Relaxed structures: Y2In

In Y2In, every Y atom was replaced by Sc, La or Ce. Each began in the structure of Y2In, and the atoms and the lattice relaxed within its symmetry.

Y2In (P63/mmc), relaxed in PBEsol (GPAW):
{"group": "P6_3/mmc", "cell": {"a": 5.318, "c": 6.638}, "sites": [["In", "2c", "1/3", "2/3", 0.25], ["Y", "2a", 0, 0, 0], ["Y", "2d", "1/3", "2/3", 0.75]]}

Sc2In (P63/mmc), held on the lattice of Y2In, relaxed in PBEsol (GPAW):
{"group": "P6_3/mmc", "cell": {"a": 5.318, "c": 6.638}, "sites": [["In", "2c", "1/3", "2/3", 0.25], ["Sc", "2a", 0, 0, 0], ["Sc", "2d", "1/3", "2/3", 0.75]]}
